Relaxed structures: ScPb

In ScPb, a fraction x of the Pb atoms was replaced by Ge. Every composition used one cell of 8 atoms with 4 of these sites, and the atoms and the lattice relaxed.

ScPb (P21/m), relaxed in r2SCAN (our DFT code):
{"group": "P2_1/m", "cell": {"a": 4.266, "b": 4.252, "c": 5.945, "beta": 111.02}, "sites": [["Pb", "2e", 0.3912, 0.75, 0.7841], ["Sc", "2e", 0.1241, 0.75, 0.2471]]}

ScPb (P21/m), relaxed in PBEsol (our DFT code):
{"group": "P2_1/m", "cell": {"a": 4.255, "b": 4.197, "c": 5.877, "beta": 111.22}, "sites": [["Pb", "2e", 0.3918, 0.75, 0.7856], ["Sc", "2e", 0.1243, 0.75, 0.2475]]}

ScPb (P21/m), relaxed in BEEF-vdW (VASP):
{"group": "P2_1/m", "cell": {"a": 4.341, "b": 4.293, "c": 6.011, "beta": 111.16}, "sites": [["Pb", "2e", 0.3896, 0.75, 0.7805], ["Sc", "2e", 0.1202, 0.75, 0.2399]]}

ScPb (P21/m), relaxed in LDA (VASP):
{"group": "P2_1/m", "cell": {"a": 4.221, "b": 4.153, "c": 5.822, "beta": 111.25}, "sites": [["Pb", "2e", 0.3912, 0.75, 0.7845], ["Sc", "2e", 0.1243, 0.75, 0.2475]]}

ScPb (P21/m), relaxed in r2SCAN+SOC (our DFT code):
{"group": "P2_1/m", "cell": {"a": 4.205, "b": 4.277, "c": 5.945, "beta": 110.69}, "sites": [["Pb", "2e", 0.3903, 0.25, 0.7816], ["Sc", "2e", 0.1238, 0.25, 0.247]]}

ScPb (P21/m), relaxed in HSE06 (our DFT code):
{"group": "P2_1/m", "cell": {"a": 4.249, "b": 4.254, "c": 5.939, "beta": 110.95}, "sites": [["Pb", "2e", 0.3895, 0.25, 0.785], ["Sc", "2e", 0.1263, 0.25, 0.2484]]}

Sc4Pb3Ge (Cm), relaxed in PBEsol (our DFT code):
{"group": "Cm", "cell": {"a": 8.402, "b": 8.177, "c": 5.769, "beta": 111.55}, "sites": [["Ge", "2a", 0.1736, 0.5, 0.202], ["Pb", "2a", 0.1799, 0, 0.2185], ["Pb", "4b", 0.075, 0.2574, 0.7971], ["Sc", "2a", 0.3095, 0.5, 0.7195], ["Sc", "2a", 0.312, 0, 0.7603], ["Sc", "4b", 0.4375, 0.2525, 0.2528]]}

Sc4Pb3Ge (Cm), relaxed in LDA (CP2K):
{"group": "Cm", "cell": {"a": 8.282, "b": 8.034, "c": 5.675, "beta": 111.53}, "sites": [["Ge", "2a", 0.1742, 0.5, 0.2005], ["Pb", "2a", 0.1786, 0, 0.2145], ["Pb", "4b", 0.0753, 0.2564, 0.7995], ["Sc", "2a", 0.3085, 0.5, 0.7198], ["Sc", "2a", 0.3114, 0, 0.7554], ["Sc", "4b", 0.4383, 0.2515, 0.2554]]}

Sc2PbGe (Pm), relaxed in r2SCAN (our DFT code):
{"group": "Pm", "cell": {"a": 4.159, "b": 4.012, "c": 5.705, "beta": 111.33}, "sites": [["Ge", "1b", 0.3955, 0.5, 0.7933], ["Pb", "1a", 0.5966, 0, 0.1916], ["Sc", "1a", 0.8709, 0, 0.742], ["Sc", "1b", 0.137, 0.5, 0.2731]]}

Sc2PbGe (Pm), relaxed in PBEsol (our DFT code):
{"group": "Pm", "cell": {"a": 4.133, "b": 3.969, "c": 5.651, "beta": 111.43}, "sites": [["Ge", "1b", 0.3965, 0.5, 0.7943], ["Pb", "1a", 0.5957, 0, 0.1904], ["Sc", "1a", 0.8708, 0, 0.7416], ["Sc", "1b", 0.1371, 0.5, 0.2736]]}

Sc2PbGe (Pm), relaxed in BEEF-vdW (VASP):
{"group": "Pm", "cell": {"a": 4.204, "b": 4.045, "c": 5.751, "beta": 111.4}, "sites": [["Ge", "1b", 0.3945, 0.5, 0.7903], ["Pb", "1a", 0.5976, 0, 0.1945], ["Sc", "1a", 0.8732, 0, 0.7461], ["Sc", "1b", 0.1347, 0.5, 0.2692]]}

Sc2PbGe (Pm), relaxed in LDA (VASP):
{"group": "Pm", "cell": {"a": 4.091, "b": 3.943, "c": 5.603, "beta": 111.38}, "sites": [["Ge", "1b", 0.3955, 0.5, 0.7924], ["Pb", "1a", 0.5971, 0, 0.1932], ["Sc", "1a", 0.8712, 0, 0.7425], ["Sc", "1b", 0.1362, 0.5, 0.2718]]}

Sc2PbGe (Pm), relaxed in r2SCAN+SOC (our DFT code):
{"group": "Pm", "cell": {"a": 4.138, "b": 4.018, "c": 5.701, "beta": 111.24}, "sites": [["Ge", "1b", 0.3952, 0.5, 0.7924], ["Pb", "1a", 0.5974, 0, 0.1933], ["Sc", "1a", 0.8711, 0, 0.7424], ["Sc", "1b", 0.1363, 0.5, 0.2719]]}

Sc2PbGe (Pm), relaxed in HSE06 (our DFT code):
{"group": "Pm", "cell": {"a": 4.14, "b": 4.017, "c": 5.704, "beta": 111.27}, "sites": [["Ge", "1b", 0.398, 0.5, 0.7942], ["Pb", "1a", 0.595, 0, 0.1911], ["Sc", "1a", 0.8706, 0, 0.7408], ["Sc", "1b", 0.1365, 0.5, 0.2739]]}

Sc4PbGe3 (Cm), relaxed in PBEsol (our DFT code):
{"group": "Cm", "cell": {"a": 8.119, "b": 7.727, "c": 5.516, "beta": 111.7}, "sites": [["Ge", "2a", 0.1696, 0, 0.1764], ["Ge", "4b", 0.0777, 0.2418, 0.8073], ["Pb", "2a", 0.1713, 0.5, 0.194], ["Sc", "2a", 0.3062, 0, 0.7193], ["Sc", "2a", 0.3123, 0.5, 0.7499], ["Sc", "4b", 0.4425, 0.2501, 0.2729]]}

Sc4PbGe3 (Cm), relaxed in LDA (CP2K):
{"group": "Cm", "cell": {"a": 8.025, "b": 7.624, "c": 5.445, "beta": 111.7}, "sites": [["Ge", "2a", 0.1697, 0, 0.1772], ["Ge", "4b", 0.0778, 0.2427, 0.8081], ["Pb", "2a", 0.1713, 0.5, 0.1921], ["Sc", "2a", 0.306, 0, 0.7202], ["Sc", "2a", 0.312, 0.5, 0.7478], ["Sc", "4b", 0.4427, 0.2499, 0.2733]]}

ScGe (P21/m), relaxed in BEEF-vdW (VASP):
{"group": "P2_1/m", "cell": {"a": 4.024, "b": 3.793, "c": 5.449, "beta": 111.66}, "sites": [["Ge", "2e", 0.409, 0.75, 0.8182], ["Sc", "2e", 0.1356, 0.75, 0.2711]]}

ScGe (P21/m), relaxed in r2SCAN+SOC (our DFT code):
{"group": "P2_1/m", "cell": {"a": 4.008, "b": 3.771, "c": 5.426, "beta": 111.67}, "sites": [["Ge", "2e", 0.4101, 0.75, 0.8204], ["Sc", "2e", 0.1365, 0.75, 0.273]]}

ScGe (started in P21/m), relaxed in LDA (CP2K):
{"group": "Cmcm", "cell": {"a": 3.936, "b": 9.894, "c": 3.697}, "sites": [["Ge", "4c", 0, 0.4102, 0.25], ["Sc", "4c", 0, 0.1366, 0.25]]}
